Relaxed structures: NaCdSb

Biaxial strain was applied to NaCdSb in the (100) plane. Positive strain is tensile. Indices refer to the conventional cell of the ordered crystal (Pnma). The atoms and the rest of the lattice relaxed, so that the only stress is the imposed one.

NaCdSb (Pnma), relaxed in r2SCAN+D3(BJ):
{"group": "Pnma", "cell": {"a": 7.887, "b": 4.702, "c": 8.472}, "sites": [["Cd", "4c", 0.1498, 0.25, 0.5765], ["Na", "4c", 0.0146, 0.25, 0.1806], ["Sb", "4c", 0.226, 0.75, 0.3945]]}

NaCdSb (Pnma), -2.4% biaxial strain in the (100) plane, relaxed in r2SCAN:
{"group": "Pnma", "cell": {"a": 8.122, "b": 4.63, "c": 8.319}, "sites": [["Cd", "4c", 0.1463, 0.25, 0.5766], ["Na", "4c", 0.0152, 0.25, 0.1779], ["Sb", "4c", 0.2231, 0.75, 0.3934]]}

NaCdSb (Pnma), -2.4% biaxial strain in the (100) plane, relaxed in PBEsol:
{"group": "Pnma", "cell": {"a": 8.07, "b": 4.608, "c": 8.236}, "sites": [["Cd", "4c", 0.146, 0.25, 0.5765], ["Na", "4c", 0.0137, 0.25, 0.1779], ["Sb", "4c", 0.2216, 0.75, 0.3934]]}

NaCdSb (Pnma), -2.4% biaxial strain in the (100) plane, relaxed in r2SCAN+D3(BJ):
{"group": "Pnma", "cell": {"a": 8.013, "b": 4.59, "c": 8.27}, "sites": [["Cd", "4c", 0.1451, 0.25, 0.575], ["Na", "4c", 0.0154, 0.25, 0.1781], ["Sb", "4c", 0.2265, 0.75, 0.3925]]}

NaCdSb (Pnma), -1.2% biaxial strain in the (100) plane, relaxed in r2SCAN:
{"group": "Pnma", "cell": {"a": 8.056, "b": 4.687, "c": 8.421}, "sites": [["Cd", "4c", 0.1484, 0.25, 0.5771], ["Na", "4c", 0.0148, 0.25, 0.1791], ["Sb", "4c", 0.223, 0.75, 0.3944]]}

NaCdSb (Pnma), -1.2% biaxial strain in the (100) plane, relaxed in PBEsol:
{"group": "Pnma", "cell": {"a": 7.998, "b": 4.664, "c": 8.337}, "sites": [["Cd", "4c", 0.1487, 0.25, 0.5772], ["Na", "4c", 0.0132, 0.25, 0.1794], ["Sb", "4c", 0.2213, 0.75, 0.3945]]}

NaCdSb (Pnma), -1.2% biaxial strain in the (100) plane, relaxed in r2SCAN+D3(BJ):
{"group": "Pnma", "cell": {"a": 7.948, "b": 4.646, "c": 8.371}, "sites": [["Cd", "4c", 0.1476, 0.25, 0.5758], ["Na", "4c", 0.015, 0.25, 0.1794], ["Sb", "4c", 0.2262, 0.75, 0.3936]]}

NaCdSb (Pnma), +1.2% biaxial strain in the (100) plane, relaxed in r2SCAN:
{"group": "Pnma", "cell": {"a": 7.931, "b": 4.801, "c": 8.626}, "sites": [["Cd", "4c", 0.1516, 0.25, 0.5783], ["Na", "4c", 0.014, 0.25, 0.1808], ["Sb", "4c", 0.2228, 0.75, 0.3959]]}

NaCdSb (Pnma), +1.2% biaxial strain in the (100) plane, relaxed in PBEsol:
{"group": "Pnma", "cell": {"a": 7.862, "b": 4.778, "c": 8.54}, "sites": [["Cd", "4c", 0.1536, 0.25, 0.5783], ["Na", "4c", 0.0123, 0.25, 0.1817], ["Sb", "4c", 0.2207, 0.75, 0.396]]}

NaCdSb (Pnma), +1.2% biaxial strain in the (100) plane, relaxed in r2SCAN+D3(BJ):
{"group": "Pnma", "cell": {"a": 7.825, "b": 4.759, "c": 8.575}, "sites": [["Cd", "4c", 0.1517, 0.25, 0.5773], ["Na", "4c", 0.0142, 0.25, 0.1817], ["Sb", "4c", 0.2258, 0.75, 0.3955]]}

NaCdSb (Pnma), +2.4% biaxial strain in the (100) plane, relaxed in r2SCAN:
{"group": "Pnma", "cell": {"a": 7.871, "b": 4.858, "c": 8.728}, "sites": [["Cd", "4c", 0.1528, 0.25, 0.5788], ["Na", "4c", 0.0135, 0.25, 0.1813], ["Sb", "4c", 0.2227, 0.75, 0.3965]]}

NaCdSb (Pnma), +2.4% biaxial strain in the (100) plane, relaxed in PBEsol:
{"group": "Pnma", "cell": {"a": 7.783, "b": 4.834, "c": 8.641}, "sites": [["Cd", "4c", 0.156, 0.25, 0.5786], ["Na", "4c", 0.0119, 0.25, 0.1829], ["Sb", "4c", 0.221, 0.75, 0.3966]]}

NaCdSb (Pnma), +2.4% biaxial strain in the (100) plane, relaxed in r2SCAN+D3(BJ):
{"group": "Pnma", "cell": {"a": 7.765, "b": 4.815, "c": 8.677}, "sites": [["Cd", "4c", 0.1534, 0.25, 0.5779], ["Na", "4c", 0.0138, 0.25, 0.1825], ["Sb", "4c", 0.2256, 0.75, 0.3962]]}

NaCdSb (Pnma), +2.4% biaxial strain in the (100) plane, other dimensions held, relaxed in r2SCAN:
{"group": "Pnma", "cell": {"a": 7.992, "b": 4.858, "c": 8.728}, "sites": [["Cd", "4c", 0.1517, 0.25, 0.5791], ["Na", "4c", 0.0141, 0.25, 0.1802], ["Sb", "4c", 0.2207, 0.75, 0.3963]]}

NaCdSb (Pnma), +2.4% biaxial strain in the (100) plane, other dimensions held, relaxed in PBEsol:
{"group": "Pnma", "cell": {"a": 7.929, "b": 4.834, "c": 8.641}, "sites": [["Cd", "4c", 0.1544, 0.25, 0.5795], ["Na", "4c", 0.0121, 0.25, 0.1813], ["Sb", "4c", 0.2178, 0.75, 0.3965]]}

NaCdSb (Pnma), +2.4% biaxial strain in the (100) plane, other dimensions held, relaxed in r2SCAN+D3(BJ):
{"group": "Pnma", "cell": {"a": 7.886, "b": 4.815, "c": 8.677}, "sites": [["Cd", "4c", 0.1521, 0.25, 0.5782], ["Na", "4c", 0.014, 0.25, 0.1809], ["Sb", "4c", 0.2234, 0.75, 0.3958]]}
